Relaxed structures: YNbSe4

One point defect at a time was put into YNbSe4: Se vacancy (next to 3 Nb); Nb vacancy; Nb-on-Y antisite. The perfect cell has 24 atoms. Its lattice was held, and the atoms relaxed.

A neutral Se vacancy (next to 3 Nb) in YNbSe4 (P-6m2), 24-atom cell, relaxed in PBE+D3(BJ) (VASP) (doubtful: the cell, or its vacuum, may be too small for this result):
{"group": "P3m1", "cell": {"a": 7.126, "c": 13.006}, "sites": [["Nb", "1c", "2/3", "1/3", 0.5039], ["Nb", "3d", 0.1897, 0.3793, 0.5021], ["Se", "1a", 0, 0, 0.58], ["Se", "1c", "2/3", "1/3", 0.1488], ["Se", "1c", "2/3", "1/3", 0.8559], ["Se", "3d", 0.1649, 0.3299, 0.1489], ["Se", "3d", 0.1673, 0.3345, 0.8537], ["Se", "3d", 0.5005, 0.0011, 0.6339], ["Se", "3d", 0.5028, 0.0056, 0.3719], ["Y", "1a", 0, 0, 0.999], ["Y", "3d", 0.0006, 0.5003, 0.0023]]}

A neutral Nb vacancy in YNbSe4 (P-6m2), 24-atom cell, relaxed in PBE+D3(BJ) (VASP):
{"group": "P-6m2", "cell": {"a": 7.126, "c": 13.006}, "sites": [["Nb", "3k", 0.1738, 0.3476, 0.5], ["Se", "2g", 0, 0, 0.3776], ["Se", "2i", "2/3", "1/3", 0.1471], ["Se", "6n", 0.0174, 0.5087, 0.3729], ["Se", "6n", 0.1662, 0.3323, 0.1477], ["Y", "1a", 0, 0, 0], ["Y", "3j", 0.0002, 0.5001, 0]]}

A neutral Nb-on-Y antisite in YNbSe4 (P-6m2), 24-atom cell, relaxed in PBE+D3(BJ) (VASP):
{"group": "P-6m2", "cell": {"a": 7.126, "c": 13.006}, "sites": [["Nb", "1a", 0, 0, 0], ["Nb", "1f", "2/3", "1/3", 0.5], ["Nb", "3k", 0.1675, 0.3349, 0.5], ["Se", "2g", 0, 0, 0.374], ["Se", "2i", "2/3", "1/3", 0.1496], ["Se", "6n", 0.0003, 0.5001, 0.3736], ["Se", "6n", 0.1543, 0.3086, 0.1358], ["Y", "3j", 0.5034, 0.0069, 0]]}
